Trigonal Ga8Se3S5 from first principles

The starting structure is that of GaS (P6_3/mmc), with 3/8 of the S replaced by Se in one ordered arrangement.

Method
We optimised the atoms and lattice with plane-wave r2SCAN+D3(BJ) in our DFT code, keeping the symmetry. For comparison we relaxed it with the hybrid HSE06+D3(BJ) (our DFT code) and rVV10 (our DFT code).

Computing times, on virtual CPUs of a shared Intel Xeon server
Method | k-points | One run
r2SCAN+D3(BJ) (our DFT code) | 8×8×1 | 2 min on 2 CPUs
rVV10 (our DFT code) | 8×8×1 | 2.5 min on 1 CPU
r2SCAN+D3(BJ)-ATM (our DFT code) | 8×8×1 | 3.8 min on 4 CPUs
DD-r2SCANH (VASP) | 5×5×1 | not given
HSE06+D3(BJ) (our DFT code) | 4×4×1 | 2.8 min on 2 CPUs
One run is the wall time to compute the 16-atom cell from scratch, at fixed geometry with those k-points, plus any analysis of its bands, orbitals and charges, which differs between methods. One run of DD-r2SCANH (VASP) leaves out the run for its permittivity. Semilocal runs correct the energies, forces and stresses of HSE06+D3(BJ) (our DFT code) for a coarse k-mesh, and a single run's time leaves them out.

The formation energy's elemental references include the S8 molecule. HSE06+D3(BJ) (our DFT code): In tests on layered crystals, this functional made a layer's own lattice about 1% too small, and put the layers about 3% too close. The HSE06+D3(BJ) k-mesh is coarse, which can put its gap about 0.05 eV off.

Structure
The crystal is trigonal (P3m1). Its primitive cell in POSCAR format:
Ga8Se3S5
1.0
3.6451 0 0
-1.8226 3.1568 0
0 0 31.5248
S Ga Se
5 8 3
Direct
0.6667 0.3333 0.446
0 0 0.0509
0.6667 0.3333 0.3029
0.6667 0.3333 0.9496
0 0 0.6978
0.6667 0.3333 0.1609
0 0 0.4131
0 0 0.3358
0.6667 0.3333 0.0838
0.6667 0.3333 0.6649
0 0 0.9167
0 0 0.8396
0.6667 0.3333 0.5878
0 0 0.1991
0 0 0.5496
0.6667 0.3333 0.8014

Stability
At 0 K, r2SCAN+D3(BJ) finds no imaginary vibration at the zone centre.

Properties
Property | Method and value
Band gap (eV) | r2SCAN+D3(BJ) gives 1.66, HSE06+D3(BJ) gives 1.92, rVV10 gives 0.69
Formation energy (eV/atom) | r2SCAN+D3(BJ) gives −0.769, HSE06+D3(BJ) gives −0.769, rVV10 gives −0.667
Volume per atom (Å³) | r2SCAN+D3(BJ) gives 22.67, HSE06+D3(BJ) gives 21.90, rVV10 gives 23.66
Bulk modulus (GPa) | rVV10 gives 34

In r2SCAN+D3(BJ) the valence edge is mainly S p and Se p. The hybrid DD-r2SCANH in the program VASP disagrees on the band gap, giving 2.48 eV.